Relaxed structures: MgZn5S2Se4

A uniaxial stress strained MgZn5S2Se4 along [001]. Positive strain is tensile. Indices refer to the conventional cell of the ordered crystal (Cm). The atoms and the rest of the lattice relaxed, so that the only stress is the imposed one.

MgZn5S2Se4 (Cm), -0.5% uniaxial strain along [001], relaxed in r2SCAN:
{"group": "Cm", "cell": {"a": 20.631, "b": 3.977, "c": 6.483, "beta": 90.11}, "sites": [["Mg", "2a", 0.2268, 0, 0.5112], ["S", "2a", 0.2237, 0, 0.8916], ["S", "2a", 0.2795, 0.5, 0.3728], ["Se", "2a", 0.0567, 0.5, 0.8721], ["Se", "2a", 0.1106, 0, 0.3724], ["Se", "2a", 0.3861, 0.5, 0.8712], ["Se", "2a", 0.4428, 0, 0.3708], ["Zn", "2a", 0.0543, 0.5, 0.4952], ["Zn", "2a", 0.1146, 0, 0.9954], ["Zn", "2a", 0.2749, 0.5, 0.0113], ["Zn", "2a", 0.386, 0.5, 0.4924], ["Zn", "2a", 0.444, 0, 0.9937]]}

MgZn5S2Se4 (Cm), -0.5% uniaxial strain along [001], relaxed in PBEsol:
{"group": "Cm", "cell": {"a": 20.518, "b": 3.956, "c": 6.45, "beta": 90.13}, "sites": [["Mg", "2a", 0.2269, 0, 0.5121], ["S", "2a", 0.2237, 0, 0.8937], ["S", "2a", 0.2798, 0.5, 0.3719], ["Se", "2a", 0.0567, 0.5, 0.8719], ["Se", "2a", 0.1103, 0, 0.372], ["Se", "2a", 0.386, 0.5, 0.8709], ["Se", "2a", 0.4427, 0, 0.3705], ["Zn", "2a", 0.0542, 0.5, 0.4951], ["Zn", "2a", 0.1146, 0, 0.9951], ["Zn", "2a", 0.2749, 0.5, 0.0112], ["Zn", "2a", 0.386, 0.5, 0.4922], ["Zn", "2a", 0.444, 0, 0.9935]]}

MgZn5S2Se4 (Cm), -1% uniaxial strain along [001], relaxed in r2SCAN:
{"group": "Cm", "cell": {"a": 20.658, "b": 3.982, "c": 6.45, "beta": 90.11}, "sites": [["Mg", "2a", 0.2268, 0, 0.5103], ["S", "2a", 0.2237, 0, 0.8919], ["S", "2a", 0.2795, 0.5, 0.3733], ["Se", "2a", 0.0567, 0.5, 0.8728], ["Se", "2a", 0.1106, 0, 0.373], ["Se", "2a", 0.3861, 0.5, 0.8719], ["Se", "2a", 0.4427, 0, 0.3714], ["Zn", "2a", 0.0543, 0.5, 0.4947], ["Zn", "2a", 0.1146, 0, 0.9948], ["Zn", "2a", 0.2749, 0.5, 0.0106], ["Zn", "2a", 0.386, 0.5, 0.492], ["Zn", "2a", 0.4441, 0, 0.9932]]}

MgZn5S2Se4 (Cm), -1% uniaxial strain along [001], relaxed in PBEsol:
{"group": "Cm", "cell": {"a": 20.547, "b": 3.961, "c": 6.418, "beta": 90.13}, "sites": [["Mg", "2a", 0.2269, 0, 0.5112], ["S", "2a", 0.2237, 0, 0.8939], ["S", "2a", 0.2799, 0.5, 0.3724], ["Se", "2a", 0.0567, 0.5, 0.8726], ["Se", "2a", 0.1102, 0, 0.3727], ["Se", "2a", 0.3861, 0.5, 0.8716], ["Se", "2a", 0.4427, 0, 0.3712], ["Zn", "2a", 0.0542, 0.5, 0.4946], ["Zn", "2a", 0.1146, 0, 0.9945], ["Zn", "2a", 0.2749, 0.5, 0.0105], ["Zn", "2a", 0.3861, 0.5, 0.4918], ["Zn", "2a", 0.444, 0, 0.993]]}

MgZn5S2Se4 (Cm), -1.5% uniaxial strain along [001], relaxed in r2SCAN:
{"group": "Cm", "cell": {"a": 20.686, "b": 3.987, "c": 6.418, "beta": 90.11}, "sites": [["Mg", "2a", 0.2268, 0, 0.5094], ["S", "2a", 0.2237, 0, 0.8921], ["S", "2a", 0.2796, 0.5, 0.3739], ["Se", "2a", 0.0568, 0.5, 0.8735], ["Se", "2a", 0.1105, 0, 0.3737], ["Se", "2a", 0.3861, 0.5, 0.8726], ["Se", "2a", 0.4427, 0, 0.3721], ["Zn", "2a", 0.0542, 0.5, 0.4942], ["Zn", "2a", 0.1147, 0, 0.9942], ["Zn", "2a", 0.2749, 0.5, 0.01], ["Zn", "2a", 0.386, 0.5, 0.4916], ["Zn", "2a", 0.4441, 0, 0.9927]]}

MgZn5S2Se4 (Cm), -1.5% uniaxial strain along [001], relaxed in PBEsol:
{"group": "Cm", "cell": {"a": 20.576, "b": 3.966, "c": 6.386, "beta": 90.13}, "sites": [["Mg", "2a", 0.2268, 0, 0.5103], ["S", "2a", 0.2237, 0, 0.8942], ["S", "2a", 0.28, 0.5, 0.373], ["Se", "2a", 0.0567, 0.5, 0.8734], ["Se", "2a", 0.1102, 0, 0.3734], ["Se", "2a", 0.3861, 0.5, 0.8723], ["Se", "2a", 0.4427, 0, 0.3719], ["Zn", "2a", 0.0541, 0.5, 0.4941], ["Zn", "2a", 0.1147, 0, 0.9939], ["Zn", "2a", 0.2749, 0.5, 0.0099], ["Zn", "2a", 0.3861, 0.5, 0.4914], ["Zn", "2a", 0.4441, 0, 0.9924]]}

MgZn5S2Se4 (Cm), -1.5% uniaxial strain along [001], other dimensions held, relaxed in r2SCAN:
{"group": "Cm", "cell": {"a": 20.605, "b": 3.972, "c": 6.418, "beta": 90.11}, "sites": [["Mg", "2a", 0.2268, 0, 0.5101], ["S", "2a", 0.2237, 0, 0.8919], ["S", "2a", 0.2795, 0.5, 0.3735], ["Se", "2a", 0.0568, 0.5, 0.8731], ["Se", "2a", 0.1106, 0, 0.3733], ["Se", "2a", 0.3861, 0.5, 0.8722], ["Se", "2a", 0.4427, 0, 0.3717], ["Zn", "2a", 0.0543, 0.5, 0.4945], ["Zn", "2a", 0.1147, 0, 0.9945], ["Zn", "2a", 0.2748, 0.5, 0.0103], ["Zn", "2a", 0.386, 0.5, 0.4919], ["Zn", "2a", 0.4441, 0, 0.993]]}

MgZn5S2Se4 (Cm), -1.5% uniaxial strain along [001], other dimensions held, relaxed in PBEsol:
{"group": "Cm", "cell": {"a": 20.49, "b": 3.951, "c": 6.386, "beta": 90.13}, "sites": [["Mg", "2a", 0.2269, 0, 0.511], ["S", "2a", 0.2238, 0, 0.894], ["S", "2a", 0.2798, 0.5, 0.3727], ["Se", "2a", 0.0568, 0.5, 0.8729], ["Se", "2a", 0.1103, 0, 0.373], ["Se", "2a", 0.386, 0.5, 0.8718], ["Se", "2a", 0.4427, 0, 0.3714], ["Zn", "2a", 0.0542, 0.5, 0.4944], ["Zn", "2a", 0.1147, 0, 0.9942], ["Zn", "2a", 0.2748, 0.5, 0.0102], ["Zn", "2a", 0.386, 0.5, 0.4917], ["Zn", "2a", 0.4441, 0, 0.9927]]}
